Relaxed structures: Ge5Si9

In Ge5Si9, one Ge atom in 15 (site 4 of 5) was replaced by As, Sn or Sb. All runs used one cell of 42 atoms, in which the atoms and the lattice relaxed.

As substituting for Ge (site 4 of 5) in Ge5Si9 (R3m), 1 in 15, relaxed in PBEsol:
42
Lattice="-0.0019 5.8463 3.3842 -0.0019 -5.8463 3.3842 22.2052 0 -2.2671" pbc="T T T"
Si 4.87 0 0
Si 7.218 0 -0.006
Si 14.253 0 -0.008
Si 16.607 0 -0.009
Ge 0.701 -1.952 1.129
Ge 19.744 -1.952 1.119
Si 7.965 -1.949 1.122
Si 10.311 -1.948 1.12
Si 17.339 -1.943 1.129
Si 7.965 1.949 1.122
Si 10.311 1.948 1.12
Si 17.339 1.943 1.129
Ge 0.701 1.952 1.129
Ge 19.744 1.952 1.119
Ge 4.078 -3.908 2.241
Si 13.509 -3.898 2.247
Ge 1.628 0 2.22
Si 13.516 0 2.249
Ge 4.078 3.908 2.241
Si 13.509 3.898 2.247
Ge 1.628 -3.869 2.28
Ge 11.108 -3.898 2.25
Si 20.529 -3.897 2.252
Ge 4.08 0 2.258
Ge 11.112 0 2.251
Si 20.524 0 2.252
Ge 1.628 3.869 2.28
Ge 11.108 3.898 2.25
Si 20.529 3.897 2.252
Si 4.867 -1.955 3.375
Si 7.214 -1.952 3.374
Si 14.252 -1.951 3.38
Si 16.604 -1.952 3.38
Si 4.867 1.955 3.375
Si 7.214 1.952 3.374
Si 14.252 1.951 3.38
Si 16.604 1.952 3.38
As 0.735 0 4.51
Si 7.954 0 4.505
Si 10.305 0 4.504
Si 17.335 0 4.502
Ge 19.742 0 4.51

Sn substituting for Ge (site 4 of 5) in Ge5Si9 (R3m), 1 in 15, relaxed in PBEsol:
42
Lattice="-0.0002 5.8671 3.3876 -0.0002 -5.8671 3.3876 22.3576 0 -2.2582" pbc="T T T"
Si 4.924 0 -0.009
Si 7.274 0 -0.007
Si 14.338 0 0.004
Si 16.694 0 0.007
Ge 0.751 -1.956 1.129
Si 8.023 -1.956 1.129
Si 10.373 -1.957 1.128
Si 17.447 -1.967 1.123
Ge 19.853 -1.973 1.119
Ge 0.751 1.956 1.129
Si 8.023 1.956 1.129
Si 10.373 1.957 1.128
Si 17.447 1.967 1.123
Ge 19.853 1.973 1.119
Ge 1.68 0 2.142
Ge 4.124 0 2.241
Ge 4.125 -3.896 2.268
Ge 11.184 -3.91 2.259
Si 13.589 -3.91 2.259
Si 20.699 -3.911 2.258
Ge 1.68 -3.811 2.317
Ge 11.176 0 2.256
Si 13.577 0 2.257
Si 20.566 0 2.258
Ge 1.68 3.811 2.317
Ge 4.125 3.896 2.268
Ge 11.184 3.91 2.259
Si 13.589 3.91 2.259
Si 20.699 3.911 2.258
Si 14.337 -1.951 3.386
Si 4.924 -1.947 3.393
Si 7.274 -1.949 3.391
Si 16.694 -1.949 3.384
Si 4.924 1.947 3.393
Si 7.274 1.949 3.391
Si 16.694 1.949 3.384
Si 14.337 1.951 3.386
Sn 0.749 0 4.517
Si 8.042 0 4.518
Si 10.386 0 4.518
Si 17.448 0 4.53
Ge 19.853 0 4.537

Sb substituting for Ge (site 4 of 5) in Ge5Si9 (R3m), 1 in 15, relaxed in PBEsol:
42
Lattice="0.0013 5.8578 3.3914 0.0013 -5.8578 3.3914 22.3194 0 -2.2513" pbc="T T T"
Si 4.937 0 -0.003
Si 7.286 0 -0.002
Si 14.308 0 0.007
Si 16.663 0 0.012
Ge 0.696 -1.954 1.131
Si 8.023 -1.953 1.135
Si 10.37 -1.952 1.134
Si 17.39 -1.958 1.138
Ge 19.795 -1.977 1.125
Ge 0.696 1.954 1.131
Si 8.023 1.953 1.135
Si 10.37 1.952 1.134
Si 17.39 1.958 1.138
Ge 19.795 1.977 1.125
Ge 1.704 0 2.112
Ge 4.154 -3.901 2.261
Ge 11.172 -3.904 2.267
Si 13.574 -3.905 2.265
Si 20.626 -3.905 2.272
Ge 1.707 -3.775 2.341
Ge 4.155 0 2.254
Ge 11.169 0 2.265
Si 13.572 0 2.265
Si 20.479 0 2.27
Ge 1.707 3.775 2.341
Ge 4.154 3.901 2.261
Ge 11.172 3.904 2.267
Si 13.574 3.905 2.265
Si 20.626 3.905 2.272
Si 14.311 -1.951 3.397
Si 4.94 -1.949 3.394
Si 7.286 -1.949 3.395
Si 16.663 -1.949 3.397
Si 4.94 1.949 3.394
Si 7.286 1.949 3.395
Si 16.663 1.949 3.397
Si 14.311 1.951 3.397
Sb 0.734 0 4.523
Si 8.032 0 4.526
Si 10.38 0 4.527
Si 17.389 0 4.537
Ge 19.798 0 4.558
